Relaxed structures from a DFT study of interstitial Mg in Al2O3 (R-3c)

They can include metastable forms and reference structures, such as a clean host or a free molecule. Learned potentials proposed many of the starting structures, and made any amorphous part.

A periodic cell (Al32MgO48, charge +2), relaxed in r2SCAN:
81
Lattice="-4.7595 -8.2436 0 -9.5189 0 0 -4.7595 -2.7479 -8.6638" pbc="T T T"
Al -9.519 -8.262 -8.443
Al -11.913 -4.115 -8.443
Al -7.125 -4.115 -8.443
Al -14.278 -8.246 -8.243
O -8.751 -6.762 -7.674
O -10.998 -5.531 -7.674
O -8.809 -4.201 -7.673
O -8.598 -9.613 -7.577
O -11.151 -8.354 -7.564
O -6.228 -5.482 -7.564
O -13.543 -4.237 -7.576
O -11.177 -2.655 -7.563
O -6.415 -2.643 -7.576
O -13.34 -9.624 -7.532
O -15.941 -8.368 -7.533
O -13.553 -6.744 -7.533
Al -4.759 -2.749 -6.756
Al -11.897 -6.877 -6.744
Al -7.135 -6.868 -6.744
Al -9.524 -2.748 -6.743
Al -9.52 -5.498 -6.616
Al -16.666 -9.614 -6.246
Al -11.898 -9.63 -6.245
Al -14.269 -5.493 -6.246
O -10.37 -6.84 -5.459
O -7.929 -5.565 -5.457
O -10.256 -4.089 -5.459
O -10.26 -9.752 -5.414
O -15.008 -9.748 -5.405
O -12.611 -8.127 -5.405
O -7.878 -8.108 -5.396
O -15.214 -6.862 -5.405
O -12.6 -5.613 -5.396
O -5.462 -4.013 -5.414
O -8.078 -2.772 -5.396
O -12.832 -2.728 -5.414
Al -9.528 -8.307 -4.595
Al -14.278 -8.245 -4.576
Al -11.948 -4.085 -4.595
Al -7.079 -4.1 -4.595
Mg -9.518 -5.497 -4.332
Al -11.958 -6.895 -4.068
Al -7.089 -6.909 -4.069
Al -9.509 -2.687 -4.066
Al -4.759 -2.749 -4.088
O -10.96 -8.223 -3.268
O -6.437 -5.381 -3.267
O -3.822 -4.133 -3.258
O -11.159 -2.886 -3.267
O -6.426 -2.868 -3.258
O -4.028 -1.246 -3.258
O -6.205 -8.267 -3.25
O -13.575 -6.982 -3.249
O -8.783 -6.906 -3.205
O -11.107 -5.43 -3.205
O -8.667 -4.154 -3.205
O -8.776 -1.242 -3.249
Al -4.769 -5.502 -2.417
Al -7.138 -1.364 -2.417
Al -2.37 -1.381 -2.417
Al -9.518 -5.497 -2.047
Al -14.278 -8.245 -1.907
Al -9.513 -8.247 -1.919
Al -11.902 -4.127 -1.919
Al -7.14 -4.118 -1.919
O -12.623 -8.352 -1.087
O -7.861 -8.339 -1.099
O -5.494 -6.758 -1.087
O -12.809 -5.513 -1.1
O -5.484 -4.251 -1.131
O -7.887 -2.641 -1.1
O -3.096 -2.626 -1.131
O -10.439 -1.382 -1.086
O -5.697 -1.371 -1.131
O -10.229 -6.795 -0.99
O -8.04 -5.465 -0.99
O -10.287 -4.233 -0.989
Al -4.759 -2.75 -0.42
Al -11.912 -6.88 -0.22
Al -7.124 -6.879 -0.219
Al -9.519 -2.733 -0.22

A periodic cell (Al32MgO48), relaxed in r2SCAN:
81
Lattice="-4.7595 -8.2436 0 -9.5189 0 0 -4.7595 -2.7479 -8.6638" pbc="T T T"
Al -14.278 -8.258 -8.464
Al -11.878 -4.123 -8.398
Al -7.125 -4.112 -8.42
Al -9.519 -8.243 -8.255
O -6.243 -5.681 -7.841
O -13.481 -6.813 -7.661
O -13.536 -4.234 -7.713
O -13.373 -9.596 -7.585
O -6.434 -2.577 -7.625
O -8.595 -9.623 -7.507
O -15.908 -8.363 -7.55
O -11.183 -8.33 -7.537
O -8.798 -6.743 -7.513
O -10.969 -5.473 -7.528
O -8.749 -4.228 -7.535
O -11.182 -2.627 -7.546
Al -11.88 -6.854 -6.719
Al -7.141 -6.886 -6.736
Al -14.278 -5.585 -6.687
Al -4.783 -2.802 -6.706
Al -9.521 -2.724 -6.739
Al -11.904 -9.571 -6.273
Al -16.685 -9.638 -6.212
Al -9.498 -5.477 -6.216
O -5.684 -4.272 -6.063
O -15.024 -9.721 -5.398
O -10.281 -9.695 -5.415
O -12.642 -8.09 -5.39
O -7.862 -8.119 -5.386
O -15.141 -6.827 -5.446
O -10.459 -6.844 -5.389
O -7.844 -5.613 -5.382
O -12.71 -5.549 -5.432
O -10.227 -3.991 -5.399
O -12.849 -2.782 -5.41
O -8.081 -2.669 -5.433
Al -7.008 -3.991 -4.805
Al -14.297 -8.256 -4.58
Al -9.534 -8.246 -4.553
Al -11.868 -4.059 -4.56
Mg -4.889 -5.219 -4.401
Al -11.88 -6.859 -4.066
Al -9.48 -2.735 -4.079
Al -7.194 -6.849 -4.038
Al -4.984 -2.699 -3.896
O -6.226 -8.222 -3.261
O -11.159 -5.367 -3.274
O -8.542 -4.095 -3.266
O -10.992 -8.197 -3.209
O -8.819 -6.968 -3.24
O -13.568 -6.876 -3.242
O -11.164 -2.837 -3.248
O -8.813 -1.199 -3.233
O -4.06 -1.231 -3.23
O -6.337 -5.534 -3.061
O -3.808 -4.183 -3.11
O -6.415 -2.645 -2.872
Al -9.493 -5.464 -2.438
Al -2.414 -1.359 -2.415
Al -7.201 -1.24 -2.306
Al -4.742 -5.5 -2.078
Al -7.121 -4.064 -1.954
Al -14.319 -8.21 -1.923
Al -9.53 -8.217 -1.888
Al -11.897 -4.116 -1.898
O -10.222 -4.25 -1.167
O -12.657 -8.286 -1.077
O -7.868 -8.33 -1.092
O -10.263 -6.737 -1.069
O -8.053 -5.488 -1.1
O -7.889 -2.604 -1.051
O -3.146 -2.613 -1.101
O -10.475 -1.346 -1.133
O -5.447 -6.778 -0.97
O -12.792 -5.474 -0.966
O -5.494 -4.234 -0.964
O -5.664 -1.272 -0.945
Al -9.543 -2.732 -0.445
Al -11.889 -6.866 -0.176
Al -7.151 -6.852 -0.238
Al -4.761 -2.715 -0.204

A periodic cell (Al76MgO114, charge +2), relaxed in r2SCAN:
191
Lattice="7.1392 9.6176 4.3319 11.8987 -1.3739 -4.3319 -4.7595 10.9915 -4.3319" pbc="T T T"
O 7.871 8.128 -7.577
O 5.491 9.749 -7.586
O 8.067 10.979 -7.573
Al 7.146 9.61 -6.729
Al 7.133 6.877 -6.267
Al 9.524 10.991 -6.253
Al 4.758 10.967 -6.237
O 8.78 4.158 -5.45
O 6.211 5.509 -5.422
O 10.958 5.481 -5.405
O 8.787 6.739 -5.41
O 4.031 6.757 -5.415
O 11.164 8.35 -5.414
O 1.652 8.356 -5.415
O 6.408 8.36 -5.419
O 3.836 9.612 -5.417
O 8.594 9.619 -5.414
O 1.655 10.881 -5.423
O 6.41 10.893 -5.417
O 11.168 10.878 -5.414
O 8.787 12.48 -5.423
O 10.975 13.74 -5.415
O 8.795 15.003 -5.417
O 4.043 12.447 -5.338
O 6.237 13.765 -5.338
Al 7.08 4.158 -4.59
Al 11.959 4.155 -4.59
Al 4.758 8.239 -4.571
Al 0.003 8.25 -4.575
Al 9.518 8.26 -4.574
Al 2.36 12.352 -4.55
Al 7.161 12.356 -4.55
Al 11.892 12.365 -4.575
Al 9.523 16.489 -4.571
Mg 9.519 2.748 -4.332
Al 11.958 1.338 -4.074
Al 4.745 5.503 -4.09
Al 9.52 5.565 -4.074
Al -2.379 9.622 -4.093
Al 2.377 9.611 -4.089
Al 7.139 9.611 -4.087
Al 11.894 9.616 -4.093
Al 9.526 13.74 -4.089
Al 11.899 17.845 -4.09
Al 4.759 13.74 -3.921
O 8.08 0.014 -3.259
O 12.605 2.869 -3.259
O 5.697 4.11 -3.254
O 7.871 5.361 -3.259
O 12.609 5.377 -3.254
O 5.49 6.974 -3.25
O 8.063 8.234 -3.255
O 5.488 9.499 -3.255
O -1.661 13.631 -3.255
O 8.068 16.491 -3.255
O 10.253 17.755 -3.25
O 10.257 1.338 -3.214
O 7.928 2.813 -3.214
O 10.37 4.093 -3.214
O 3.106 5.382 -3.25
O 0.725 6.98 -3.241
O 10.256 6.993 -3.242
O -1.456 8.249 -3.247
O 3.303 8.241 -3.249
O 12.824 8.248 -3.245
O 0.727 9.505 -3.249
O 10.247 9.505 -3.248
O -1.651 11.104 -3.249
O 3.097 11.095 -3.245
O 7.873 11.096 -3.249
O 12.622 11.102 -3.247
O 0.914 12.365 -3.249
O 5.691 12.353 -3.217
O 10.443 12.365 -3.248
O 3.092 13.626 -3.218
O 7.881 13.622 -3.245
O 12.631 13.625 -3.241
O 5.495 15.24 -3.217
O 10.249 15.227 -3.249
O 15.008 15.213 -3.247
O 12.824 16.487 -3.249
Al 4.75 2.746 -2.397
Al 14.282 2.75 -2.404
Al -2.378 6.894 -2.427
Al 2.382 6.874 -2.411
Al 7.136 6.873 -2.404
Al 11.902 6.879 -2.397
Al -0.006 10.987 -2.407
Al 4.752 10.966 -2.413
Al 9.526 10.989 -2.407
Al 14.256 10.981 -2.427
Al 2.362 15.132 -2.412
Al 7.164 15.12 -2.412
Al 11.894 15.114 -2.411
Al 9.518 19.231 -2.404
Al 9.519 2.748 -2.057
Al 4.756 -0.004 -1.921
Al 2.39 4.124 -1.935
Al 7.119 4.136 -1.905
Al 11.92 4.133 -1.905
Al 0.001 8.248 -1.929
Al 4.761 8.236 -1.925
Al 9.516 8.248 -1.921
Al 14.275 8.234 -1.934
Al 7.157 12.347 -1.92
Al 2.354 12.359 -1.92
Al 11.895 12.364 -1.928
Al -0.007 16.49 -1.925
Al 4.767 16.513 -1.92
Al 9.525 16.492 -1.925
O 4.033 1.488 -1.082
O 6.228 2.742 -1.085
O 1.442 2.76 -1.078
O 4.036 4.01 -1.087
O -0.789 4.056 -1.117
O 1.665 5.606 -1.091
O 6.406 5.612 -1.085
O 11.159 5.601 -1.085
O 15.93 5.608 -1.083
O 3.836 6.87 -1.083
O 8.596 6.865 -1.092
O 13.353 6.865 -1.087
O 1.643 8.126 -1.077
O 6.411 8.131 -1.083
O 11.17 8.129 -1.082
O 15.921 8.121 -1.09
O 4.027 9.722 -1.084
O 8.793 9.729 -1.083
O 13.568 9.737 -1.078
O 1.451 10.988 -1.077
O 6.219 10.977 -1.087
O 10.984 10.989 -1.082
O 15.806 11.021 -1.118
O 4.024 12.239 -1.115
O 13.571 12.245 -1.073
O 8.796 12.25 -1.077
O 11.179 13.848 -1.077
O 1.638 13.857 -1.087
O 6.427 13.853 -1.115
O 3.827 15.127 -1.115
O 8.605 15.114 -1.084
O 1.646 16.383 -1.083
O 6.422 16.384 -1.087
O 4.031 17.98 -1.077
O 6.216 19.238 -1.083
O 8.758 4.015 -1.006
Al 4.76 13.74 -0.412
Al 16.657 9.548 -0.258
Al 2.394 1.367 -0.242
Al 4.756 5.499 -0.239
Al 9.517 5.52 -0.219
Al 2.374 9.614 -0.245
Al 7.143 9.612 -0.243
Al 11.885 9.608 -0.242
Al 9.524 13.736 -0.245
Al 2.38 17.868 -0.245
Al 4.754 2.751 0.245
Al 2.393 6.879 0.242
Al 7.135 6.876 0.243
Al 11.904 6.873 0.245
Al 4.761 10.968 0.218
Al 9.522 10.988 0.239
Al 2.358 15.124 0.218
Al 7.159 15.127 0.218
Al 14.217 10.958 0.258
O 5.521 12.472 1.006
O 3.282 13.714 1.006
O 5.476 15.032 1.006
O 5.482 4.237 1.077
O 3.294 5.498 1.082
O 8.059 5.51 1.087
O 5.486 6.758 1.082
O 10.251 6.766 1.083
O 3.108 8.358 1.082
O 7.868 8.357 1.083
O 12.635 8.361 1.077
O 5.682 9.622 1.092
O 10.442 9.618 1.083
O 3.119 10.886 1.085
O 7.872 10.876 1.085
O 12.613 10.882 1.091
O 10.242 12.477 1.088
O 8.05 13.745 1.085
Al 4.762 8.239 1.921
Al 9.517 8.252 1.925
Al 7.16 12.352 1.905
Al 4.759 13.739 2.057
Al 7.142 9.615 2.404
O 6.215 8.254 3.255
O 8.788 9.513 3.25
O 6.407 11.127 3.259

A periodic cell (Al32MgO48, charge +2), relaxed in HSE06:
81
Lattice="-4.7595 -8.2436 0 -9.5189 0 0 -4.7595 -2.7479 -8.6638" pbc="T T T"
Al -9.518 -8.26 -8.442
Al -11.911 -4.116 -8.442
Al -7.125 -4.116 -8.442
Al -14.278 -8.245 -8.246
O -8.758 -6.756 -7.664
O -10.991 -5.527 -7.664
O -8.807 -4.208 -7.664
O -8.596 -9.613 -7.578
O -11.153 -8.353 -7.566
O -6.227 -5.485 -7.565
O -13.543 -4.238 -7.578
O -11.175 -2.651 -7.566
O -6.416 -2.639 -7.578
O -13.342 -9.622 -7.532
O -15.938 -8.367 -7.532
O -13.555 -6.745 -7.532
Al -4.759 -2.75 -6.757
Al -11.898 -6.877 -6.743
Al -7.135 -6.868 -6.743
Al -9.524 -2.748 -6.742
Al -9.519 -5.497 -6.606
Al -16.665 -9.614 -6.247
Al -11.899 -9.628 -6.247
Al -14.27 -5.493 -6.247
O -10.372 -6.84 -5.453
O -7.927 -5.568 -5.451
O -10.255 -4.087 -5.452
O -10.26 -9.752 -5.416
O -15.005 -9.749 -5.404
O -12.613 -8.125 -5.403
O -7.876 -8.11 -5.394
O -15.215 -6.863 -5.404
O -12.602 -5.616 -5.394
O -5.465 -4.013 -5.416
O -8.078 -2.769 -5.394
O -12.832 -2.728 -5.416
Al -9.528 -8.31 -4.597
Al -14.279 -8.245 -4.571
Al -11.95 -4.083 -4.597
Al -7.078 -4.098 -4.597
Mg -9.519 -5.497 -4.331
Al -11.959 -6.896 -4.066
Al -7.086 -6.911 -4.067
Al -9.509 -2.684 -4.065
Al -4.758 -2.749 -4.093
O -10.959 -8.226 -3.269
O -6.436 -5.379 -3.269
O -3.822 -4.132 -3.259
O -11.161 -2.885 -3.269
O -6.424 -2.87 -3.26
O -4.032 -1.245 -3.259
O -6.205 -8.266 -3.247
O -13.572 -6.982 -3.247
O -8.782 -6.908 -3.211
O -11.11 -5.427 -3.211
O -8.665 -4.154 -3.211
O -8.777 -1.242 -3.247
Al -4.767 -5.502 -2.416
Al -7.138 -1.367 -2.416
Al -2.372 -1.381 -2.416
Al -9.519 -5.499 -2.058
Al -14.278 -8.244 -1.906
Al -9.513 -8.246 -1.92
Al -11.902 -4.126 -1.92
Al -7.14 -4.118 -1.92
O -12.621 -8.356 -1.085
O -7.862 -8.344 -1.097
O -5.494 -6.757 -1.085
O -12.811 -5.509 -1.098
O -5.483 -4.25 -1.131
O -7.884 -2.642 -1.097
O -3.099 -2.627 -1.131
O -10.441 -1.381 -1.086
O -5.695 -1.373 -1.131
O -10.23 -6.787 -0.999
O -8.047 -5.468 -0.999
O -10.279 -4.239 -0.999
Al -4.759 -2.75 -0.417
Al -11.912 -6.879 -0.221
Al -7.127 -6.879 -0.221
Al -9.519 -2.734 -0.221

A periodic cell (Al32MgO48, charge +1, net moment 1 μB), relaxed in HSE06:
81
Lattice="-4.7595 -8.2436 0 -9.5189 0 0 -4.7595 -2.7479 -8.6638" pbc="T T T"
Al -9.519 -8.256 -8.445
Al -11.907 -4.118 -8.445
Al -7.129 -4.119 -8.445
Al -14.278 -8.245 -8.178
O -8.769 -6.755 -7.652
O -10.984 -5.517 -7.651
O -8.802 -4.218 -7.651
O -8.597 -9.625 -7.594
O -11.144 -8.347 -7.552
O -6.237 -5.481 -7.552
O -13.554 -4.231 -7.593
O -11.175 -2.662 -7.552
O -6.405 -2.634 -7.593
O -13.331 -9.622 -7.535
O -15.943 -8.376 -7.535
O -13.559 -6.735 -7.535
Al -4.759 -2.75 -6.757
Al -11.898 -6.857 -6.74
Al -7.152 -6.879 -6.74
Al -9.506 -2.757 -6.74
Al -9.519 -5.497 -6.541
Al -16.662 -9.639 -6.255
Al -11.879 -9.612 -6.255
Al -14.294 -5.484 -6.255
O -7.856 -8.144 -5.457
O -12.641 -5.617 -5.457
O -8.059 -2.734 -5.457
O -15 -9.748 -5.414
O -10.24 -9.738 -5.427
O -12.618 -8.121 -5.414
O -15.217 -6.87 -5.414
O -10.381 -6.824 -5.427
O -7.938 -5.583 -5.427
O -10.237 -4.089 -5.428
O -5.488 -4.003 -5.427
O -12.829 -2.753 -5.428
Al -9.482 -8.303 -4.589
Al -14.279 -8.246 -4.572
Al -11.968 -4.127 -4.59
Al -7.108 -4.063 -4.589
Mg -9.52 -5.497 -4.182
Al -11.976 -6.899 -4.083
Al -7.076 -6.925 -4.083
Al -9.503 -2.668 -4.083
Al -4.759 -2.749 -4.098
O -6.191 -8.286 -3.258
O -10.964 -8.221 -3.264
O -8.698 -7.14 -3.315
O -13.596 -6.984 -3.258
O -11.354 -5.385 -3.317
O -6.437 -5.386 -3.264
O -3.882 -4.106 -3.255
O -8.506 -3.965 -3.315
O -11.154 -2.883 -3.264
O -6.372 -2.829 -3.256
O -4.023 -1.31 -3.255
O -8.768 -1.22 -3.258
Al -4.778 -5.495 -2.424
Al -7.126 -1.361 -2.424
Al -2.373 -1.395 -2.424
Al -9.496 -8.257 -1.954
Al -11.919 -4.137 -1.955
Al -7.14 -4.098 -1.954
Al -14.278 -8.245 -1.92
Al -9.517 -5.498 -1.909
O -12.621 -8.353 -1.088
O -7.856 -8.353 -1.091
O -5.496 -6.759 -1.088
O -12.821 -5.51 -1.092
O -5.492 -4.248 -1.118
O -7.879 -2.632 -1.091
O -3.097 -2.638 -1.117
O -10.439 -1.383 -1.088
O -5.688 -1.366 -1.118
O -10.223 -6.827 -0.947
O -8.015 -5.444 -0.946
O -10.316 -4.225 -0.946
Al -4.759 -2.75 -0.389
Al -11.919 -6.883 -0.221
Al -7.119 -6.884 -0.221
Al -9.519 -2.726 -0.221

A periodic cell (Al32MgO48), relaxed in HSE06:
81
Lattice="-4.7595 -8.2436 0 -9.5189 0 0 -4.7595 -2.7479 -8.6638" pbc="T T T"
Al -14.278 -8.262 -8.465
Al -11.879 -4.125 -8.397
Al -7.127 -4.115 -8.425
Al -9.519 -8.241 -8.252
O -6.241 -5.68 -7.846
O -13.477 -6.818 -7.666
O -13.536 -4.232 -7.718
O -13.37 -9.599 -7.586
O -6.435 -2.583 -7.622
O -8.595 -9.622 -7.508
O -15.909 -8.363 -7.549
O -11.185 -8.333 -7.536
O -8.796 -6.741 -7.514
O -10.966 -5.474 -7.527
O -8.748 -4.229 -7.535
O -11.185 -2.626 -7.543
Al -11.879 -6.855 -6.719
Al -7.14 -6.886 -6.737
Al -14.274 -5.589 -6.697
Al -4.777 -2.803 -6.708
Al -9.524 -2.723 -6.741
Al -11.905 -9.57 -6.271
Al -16.686 -9.639 -6.211
Al -9.499 -5.477 -6.216
O -5.664 -4.273 -6.049
O -15.021 -9.722 -5.397
O -10.283 -9.691 -5.416
O -12.641 -8.088 -5.392
O -7.859 -8.119 -5.386
O -15.141 -6.827 -5.448
O -10.46 -6.842 -5.389
O -7.839 -5.613 -5.39
O -12.706 -5.55 -5.433
O -10.226 -3.99 -5.399
O -12.848 -2.786 -5.417
O -8.087 -2.669 -5.436
Al -7.013 -3.993 -4.821
Al -14.295 -8.254 -4.579
Al -9.532 -8.244 -4.557
Al -11.87 -4.057 -4.562
Mg -4.881 -5.222 -4.398
Al -11.882 -6.854 -4.065
Al -9.483 -2.737 -4.075
Al -7.189 -6.847 -4.04
Al -5.001 -2.69 -3.895
O -6.227 -8.221 -3.261
O -11.162 -5.364 -3.272
O -8.549 -4.093 -3.26
O -11.172 -2.838 -3.251
O -10.989 -8.193 -3.21
O -8.815 -6.966 -3.243
O -13.568 -6.88 -3.237
O -8.814 -1.199 -3.234
O -4.064 -1.226 -3.232
O -6.33 -5.532 -3.064
O -3.813 -4.182 -3.109
O -6.402 -2.638 -2.848
Al -9.494 -5.461 -2.439
Al -2.416 -1.358 -2.42
Al -7.203 -1.234 -2.303
Al -4.742 -5.505 -2.07
Al -7.124 -4.062 -1.96
Al -14.321 -8.212 -1.925
Al -9.531 -8.215 -1.887
Al -11.899 -4.119 -1.9
O -10.225 -4.252 -1.166
O -12.659 -8.286 -1.076
O -7.87 -8.335 -1.092
O -10.262 -6.736 -1.068
O -8.054 -5.491 -1.1
O -3.146 -2.613 -1.103
O -10.478 -1.346 -1.135
O -5.449 -6.783 -0.965
O -12.791 -5.474 -0.961
O -5.496 -4.238 -0.957
O -7.89 -2.606 -1.05
O -5.662 -1.265 -0.932
Al -9.544 -2.732 -0.45
Al -11.888 -6.866 -0.175
Al -7.153 -6.858 -0.238
Al -4.762 -2.715 -0.205

A periodic cell (Al32MgO48, charge +2), relaxed in DD-RSH-CAM:
81
Lattice="-4.7595 -8.2436 0 -9.5189 0 0 -4.7595 -2.7479 -8.6638" pbc="T T T"
Al -9.518 -8.261 -8.442
Al -11.913 -4.115 -8.442
Al -7.125 -4.114 -8.442
Al -14.278 -8.245 -8.246
O -8.761 -6.756 -7.663
O -10.989 -5.523 -7.663
O -8.806 -4.21 -7.661
O -8.592 -9.614 -7.579
O -11.157 -8.352 -7.566
O -6.226 -5.488 -7.567
O -13.547 -4.24 -7.578
O -11.173 -2.649 -7.566
O -6.417 -2.635 -7.578
O -13.341 -9.619 -7.531
O -15.937 -8.369 -7.53
O -13.557 -6.745 -7.531
Al -4.759 -2.749 -6.756
Al -11.898 -6.874 -6.74
Al -7.136 -6.87 -6.74
Al -9.521 -2.748 -6.74
Al -9.519 -5.497 -6.613
Al -16.664 -9.616 -6.248
Al -11.899 -9.626 -6.248
Al -14.272 -5.494 -6.248
O -10.251 -4.092 -5.451
O -15.003 -9.754 -5.401
O -10.256 -9.751 -5.416
O -12.611 -8.121 -5.402
O -7.875 -8.112 -5.394
O -15.22 -6.864 -5.401
O -10.371 -6.835 -5.45
O -12.603 -5.616 -5.394
O -7.933 -5.569 -5.449
O -5.467 -4.011 -5.417
O -8.077 -2.768 -5.394
O -12.833 -2.733 -5.416
Al -9.528 -8.308 -4.596
Al -14.278 -8.246 -4.569
Al -11.947 -4.085 -4.595
Al -7.08 -4.1 -4.595
Mg -9.518 -5.497 -4.332
Al -11.957 -6.895 -4.068
Al -7.09 -6.909 -4.068
Al -9.509 -2.687 -4.067
Al -4.759 -2.749 -4.094
O -10.96 -8.227 -3.269
O -6.434 -5.379 -3.269
O -3.817 -4.131 -3.262
O -11.162 -2.883 -3.269
O -6.427 -2.873 -3.262
O -4.034 -1.241 -3.262
O -6.204 -8.262 -3.247
O -13.57 -6.984 -3.246
O -8.787 -6.903 -3.212
O -11.104 -5.426 -3.213
O -8.666 -4.16 -3.213
O -8.781 -1.243 -3.247
Al -4.765 -5.5 -2.415
Al -7.138 -1.368 -2.415
Al -2.373 -1.379 -2.415
Al -9.518 -5.498 -2.05
Al -14.278 -8.245 -1.907
Al -9.516 -8.247 -1.923
Al -11.901 -4.125 -1.923
Al -7.139 -4.121 -1.923
O -12.621 -8.36 -1.085
O -7.864 -8.346 -1.096
O -5.49 -6.755 -1.085
O -12.812 -5.507 -1.096
O -5.481 -4.25 -1.133
O -7.881 -2.643 -1.097
O -3.1 -2.626 -1.133
O -10.445 -1.381 -1.084
O -5.697 -1.375 -1.132
O -10.231 -6.785 -1.002
O -8.048 -5.472 -1
O -10.276 -4.239 -1
Al -4.759 -2.75 -0.417
Al -11.912 -6.88 -0.221
Al -7.124 -6.879 -0.221
Al -9.519 -2.734 -0.221

A periodic cell (Al32MgO48), relaxed in DD-RSH-CAM:
81
Lattice="-4.7595 -8.2436 0 -9.5189 0 0 -4.7595 -2.7479 -8.6638" pbc="T T T"
Al -14.273 -8.264 -8.465
Al -11.877 -4.127 -8.392
Al -7.139 -4.115 -8.445
Al -9.52 -8.239 -8.253
O -6.232 -5.649 -7.822
O -13.528 -4.243 -7.719
O -13.364 -9.601 -7.591
O -15.914 -8.359 -7.554
O -13.482 -6.827 -7.649
O -6.431 -2.601 -7.617
O -8.593 -9.615 -7.51
O -11.179 -8.341 -7.531
O -8.795 -6.745 -7.512
O -10.965 -5.483 -7.527
O -8.751 -4.237 -7.54
O -11.184 -2.616 -7.546
Al -11.876 -6.865 -6.715
Al -7.139 -6.886 -6.739
Al -14.263 -5.591 -6.697
Al -4.756 -2.807 -6.712
Al -9.525 -2.722 -6.746
Al -11.898 -9.568 -6.272
Al -16.684 -9.637 -6.213
Al -9.503 -5.479 -6.223
O -5.594 -4.276 -6.011
O -8.089 -2.674 -5.456
O -15.016 -9.722 -5.401
O -10.283 -9.681 -5.411
O -12.634 -8.09 -5.391
O -7.856 -8.114 -5.383
O -15.141 -6.828 -5.444
O -10.457 -6.841 -5.388
O -12.698 -5.557 -5.421
O -7.832 -5.606 -5.404
O -10.222 -3.99 -5.403
O -12.832 -2.786 -5.441
Al -7.009 -4.001 -4.891
Al -14.291 -8.256 -4.583
Al -9.529 -8.239 -4.554
Al -11.87 -4.051 -4.571
Mg -4.873 -5.233 -4.391
Al -11.88 -6.849 -4.062
Al -9.483 -2.741 -4.08
Al -7.185 -6.848 -4.032
Al -5.058 -2.662 -3.871
O -6.227 -8.227 -3.263
O -11.162 -5.361 -3.27
O -11.181 -2.842 -3.262
O -10.991 -8.185 -3.204
O -8.813 -6.958 -3.244
O -13.57 -6.889 -3.24
O -8.561 -4.085 -3.245
O -8.816 -1.199 -3.238
O -4.072 -1.222 -3.228
O -6.317 -5.538 -3.07
O -3.827 -4.194 -3.119
O -6.385 -2.618 -2.779
Al -9.497 -5.452 -2.435
Al -2.419 -1.363 -2.427
Al -7.212 -1.223 -2.293
Al -4.75 -5.513 -2.069
Al -7.13 -4.051 -1.966
Al -14.328 -8.216 -1.93
Al -9.537 -8.212 -1.881
Al -11.913 -4.126 -1.915
O -10.239 -4.247 -1.163
O -12.664 -8.287 -1.079
O -7.871 -8.337 -1.096
O -10.259 -6.732 -1.063
O -8.058 -5.491 -1.098
O -3.145 -2.615 -1.105
O -10.484 -1.35 -1.142
O -5.457 -6.786 -0.972
O -12.798 -5.484 -0.973
O -5.491 -4.246 -0.955
O -7.906 -2.603 -1.043
O -5.663 -1.254 -0.91
Al -9.554 -2.73 -0.452
Al -11.89 -6.863 -0.178
Al -7.152 -6.865 -0.236
Al -4.767 -2.717 -0.209

A periodic cell (Al32MgO48, charge +1, net moment 1 μB), relaxed in DD-RSH-CAM:
81
Lattice="-4.7595 -8.2436 0 -9.5189 0 0 -4.7595 -2.7479 -8.6638" pbc="T T T"
Al -9.519 -8.254 -8.446
Al -11.906 -4.118 -8.446
Al -7.13 -4.12 -8.446
Al -14.278 -8.244 -8.175
O -8.594 -9.625 -7.595
O -11.146 -8.346 -7.553
O -8.773 -6.752 -7.647
O -10.98 -5.515 -7.647
O -6.236 -5.483 -7.553
O -13.555 -4.233 -7.595
O -8.802 -4.222 -7.646
O -11.173 -2.66 -7.553
O -6.407 -2.631 -7.594
O -13.331 -9.619 -7.533
O -15.94 -8.377 -7.532
O -13.562 -6.736 -7.533
Al -4.759 -2.75 -6.757
Al -11.899 -6.855 -6.737
Al -7.153 -6.881 -6.737
Al -9.503 -2.757 -6.737
Al -9.519 -5.497 -6.541
Al -16.66 -9.64 -6.258
Al -11.879 -9.61 -6.257
Al -14.296 -5.485 -6.257
O -7.853 -8.146 -5.458
O -12.644 -5.619 -5.458
O -8.059 -2.731 -5.458
O -14.997 -9.751 -5.412
O -10.239 -9.739 -5.43
O -12.618 -8.118 -5.412
O -15.22 -6.871 -5.412
O -10.382 -6.819 -5.421
O -7.942 -5.587 -5.421
O -10.232 -4.092 -5.422
O -5.487 -4.002 -5.43
O -12.831 -2.754 -5.43
Al -9.48 -8.307 -4.59
Al -14.279 -8.246 -4.566
Al -11.971 -4.127 -4.591
Al -7.106 -4.06 -4.59
Mg -9.52 -5.497 -4.181
Al -11.981 -6.897 -4.083
Al -7.075 -6.929 -4.083
Al -9.5 -2.664 -4.082
Al -4.759 -2.749 -4.101
O -6.189 -8.286 -3.256
O -10.963 -8.222 -3.266
O -8.698 -7.148 -3.326
O -13.598 -6.985 -3.256
O -11.361 -5.38 -3.328
O -6.437 -5.384 -3.266
O -3.883 -4.105 -3.258
O -8.498 -3.961 -3.327
O -11.155 -2.882 -3.266
O -6.371 -2.829 -3.258
O -4.023 -1.311 -3.258
O -8.768 -1.218 -3.256
Al -4.778 -5.493 -2.422
Al -7.125 -1.361 -2.422
Al -2.373 -1.395 -2.422
Al -9.495 -8.259 -1.959
Al -11.921 -4.137 -1.96
Al -7.139 -4.096 -1.959
Al -14.278 -8.245 -1.92
Al -9.517 -5.499 -1.897
O -12.62 -8.356 -1.086
O -7.856 -8.356 -1.09
O -5.495 -6.757 -1.087
O -12.823 -5.509 -1.091
O -5.491 -4.247 -1.119
O -7.877 -2.632 -1.09
O -3.098 -2.638 -1.119
O -10.441 -1.383 -1.086
O -5.688 -1.368 -1.119
O -10.223 -6.823 -0.95
O -8.018 -5.446 -0.949
O -10.312 -4.228 -0.949
Al -4.759 -2.75 -0.388
Al -11.918 -6.883 -0.219
Al -7.119 -6.884 -0.219
Al -9.519 -2.727 -0.219
